Computed properties of Mg2Hf4CN (P-3m1)

Mg2Hf4CN was built from Mg2Ti4CN (P-3m1) by replacing Ti by Hf.

Method
The geometry is from r2SCAN (our DFT code, 500 eV cutoff) under symmetry constraints. Values from the hybrid HSE06 (our DFT code) follow a separate relaxation.

Computing times, on virtual CPUs of a shared AMD EPYC server
Method | k-points | One run
r2SCAN (our DFT code) | 14×14×3 | 82 s on 1 CPU
SCAN (VASP) | 14×14×3 | not given
mBEEF (VASP) | 14×14×3 | not given
HSE06 (our DFT code) | 11×11×3 | 39 s on 8 CPUs
HSE12s (our DFT code) | 11×11×3 | 35 s on 8 CPUs
One run is the wall time to compute the 8-atom cell from scratch, at fixed geometry with those k-points, plus any analysis of its bands, orbitals and charges, which differs between methods.

The formation energy's elemental references include diamond-cubic C. The resistivity is only the part that phonons cause in a perfect, ordered crystal, by the Boltzmann equation with harmonic phonons and no thermal expansion. In tests, half of 74 compounds measured 1.1 to 2 times r2SCAN's value, or 1.2 to 2.1 times PBEsol's, in part from their defects. A quarter measured more, carbides often several times as much, and a few about a third less than was computed. Spin-orbit coupling is left out, and can matter with Hf: in tests with Ta, W, Re, Ir and Pt, leaving it out put the resistivity 4 to 36% low. The mean over directions is the inverse of the mean conductivity, and is near a polycrystal's value. HSE06 tends to make a metal's bands too wide and its moments too large, so a GGA is often nearer to measurement.

Structure
The crystal is trigonal (P-3m1). Its primitive cell in fractional coordinates:
a, b, c = 3.263, 3.263, 15.386 Å; α, β, γ = 90°, 90°, 120°
C 0 0 0
N 0 0 0.5
Mg 0.3333 0.6667 0.2527
Mg 0.6667 0.3333 0.7473
Hf 0.3333 0.6667 0.5786
Hf 0.6667 0.3333 0.4214
Hf 0.3333 0.6667 0.9197
Hf 0.6667 0.3333 0.0803

Stability
At 0 K, r2SCAN finds no imaginary vibration in a supercell of 400 atoms.

Properties
Property | r2SCAN | HSE06
Formation energy (eV/atom) | −0.749 | −0.718
Volume per atom (Å³) | 17.73 | 17.79
Resistivity from phonons at 300 K (mean over directions), in μΩ cm | 23.1 | n/a

It has no band gap in r2SCAN, and the states at the Fermi level are mainly Hf d. It has none in HSE06 or HSE12s either.